Relaxed structures: Sr4HfO6

In Sr4HfO6, every Sr atom was replaced by Ca, Ba or Pb. Each began in the structure of Sr4HfO6, and the atoms and the lattice relaxed within its symmetry.

Sr4HfO6 (R-3c), relaxed in PBE (Quantum ESPRESSO):
{"group": "R-3c", "cell": {"a": 10.022, "c": 12.184}, "sites": [["Hf", "6b", 0, 0, 0], ["O", "36f", 0.0283, 0.1838, 0.8981], ["Sr", "6a", 0, 0, 0.25], ["Sr", "18e", 0, 0.3551, 0.75]]}

Ba4HfO6 (R-3c), relaxed in PBE (Quantum ESPRESSO):
{"group": "R-3c", "cell": {"a": 10.501, "c": 13.0}, "sites": [["Ba", "6a", 0, 0, 0.25], ["Ba", "18e", 0, 0.3616, 0.75], ["Hf", "6b", 0, 0, 0], ["O", "36f", 0.0235, 0.1761, 0.9043]]}

Ba4HfO6 (R-3c), held on the lattice of Sr4HfO6, relaxed in PBE (Quantum ESPRESSO):
{"group": "R-3c", "cell": {"a": 10.022, "c": 12.184}, "sites": [["Ba", "6a", 0, 0, 0.25], ["Ba", "18e", 0, 0.3596, 0.75], ["Hf", "6b", 0, 0, 0], ["O", "36f", 0.023, 0.182, 0.9025]]}
